Computed properties of BaSrAg4As4 (I41/amd)

This crystal was built from BaCu2As2 (I4/mmm) by replacing Cu by Ag, then replacing 50% of the Ba by Sr in an ordered pattern.

The DFT code relaxed the cell in PBE, with the DFT code's soft PAW datasets, plane waves to 420 eV, Gaussian smearing of 0.1 eV. A copy was also relaxed with the machine-learned potential PET-OMAD-S.

Computing times, on virtual CPUs of a shared Intel Xeon (Granite Rapids) server
Method | k-points | One run
PBE | 4×4×4 | 55 s on 1 CPU
r2SCAN | 4×4×4 | 69 s on 2 CPUs
PET-OMAD-S | n/a | under 1 s on 1 CPU
One run is the wall time to compute the 20-atom cell from scratch, at fixed geometry with those k-points, plus any analysis of its bands, orbitals and charges, which differs between methods.

The density of states is a broadened average over interpolated bands, and can be 20% or more from the value at the Fermi level itself.

The crystal is tetragonal (I41/amd). Its primitive cell in fractional coordinates:
a, b, c = 6.35, 6.35, 12.43 Å; α, β, γ = 75.2°, 104.8°, 90°
Ag 0.125 0.879 0.75
Ag 0.371 0.125 0.25
Ag 0.625 0.371 0.75
Ag 0.879 0.625 0.25
Ag 0.625 0.879 0.75
Ag 0.879 0.125 0.25
Ag 0.125 0.371 0.75
Ag 0.371 0.625 0.25
As 0.6922 0.3078 0.3844
As 0.9422 0.5578 0.8844
As 0.194 0.806 0.388
As 0.444 0.056 0.888
As 0.806 0.194 0.612
As 0.056 0.444 0.112
As 0.3078 0.6922 0.6156
As 0.5578 0.9422 0.1156
Sr 0 0 0
Sr 0.25 0.25 0.5
Ba 0.5 0.5 0
Ba 0.75 0.75 0.5

Property | Method and value
Formation energy (eV/atom) | PBE gives −0.478, PET-OMAD-S gives −0.471
Volume per atom (Å³) | PBE gives 23.37, PET-OMAD-S gives 22.14
Density of states within 0.4 eV of E_F (states/eV per atom) | PBE gives 0.35

It has no band gap in PBE, and the states at the Fermi level are mainly As p and Ag d.

At 0 K, PET-OMAD-S finds a vibration that is very soft or unstable. Its PBE energy of mixing from BaAg2As2 and SrAg2As2 in the I4/mmm structure is +5 meV/atom.